Relaxed structures: Sc2AlN3

Films of Sc2AlN3 with (010) faces were cut to different thicknesses. Each has the bulk's composition, and bare surfaces. The in-plane lattice was held at the bulk's, and all atoms relaxed.

The (010) surface of Sc2AlN3 (Immm), 4.5 Å film, relaxed in PBE (GPAW):
12
Lattice="9.2234 0 0 0 3.0825 0 0 0 15.233" pbc="T T F"
N 4.612 0 6.391
Sc 3.02 1.541 6.468
Sc 6.203 1.541 6.468
N 1.41 0 6.618
N 7.813 0 6.618
Al 0 1.541 6.816
Al 4.612 0 8.417
N 3.201 1.541 8.615
N 6.022 1.541 8.615
Sc 1.592 0 8.765
Sc 7.632 0 8.765
N 0 1.541 8.842

The (010) surface of Sc2AlN3 (Immm), 8.9 Å film, relaxed in PBE (GPAW):
24
Lattice="9.2234 0 0 0 3.0825 0 0 0 19.6989" pbc="T T F"
N 4.612 0 6.532
Sc 3.034 1.541 6.519
Sc 6.189 1.541 6.519
N 1.416 0 6.559
N 7.807 0 6.559
Al 0 1.541 6.723
Al 4.612 0 8.653
N 3.16 1.541 8.694
N 6.063 1.541 8.694
Sc 1.535 0 8.758
Sc 7.689 0 8.758
N 0 1.541 8.797
N 4.612 0 10.902
Sc 3.077 1.541 10.94
Sc 6.146 1.541 10.94
N 1.452 0 11.004
N 7.772 0 11.004
Al 0 1.541 11.046
Al 4.612 0 12.976
N 3.196 1.541 13.14
N 6.028 1.541 13.14
Sc 1.578 0 13.18
Sc 7.646 0 13.18
N 0 1.541 13.167
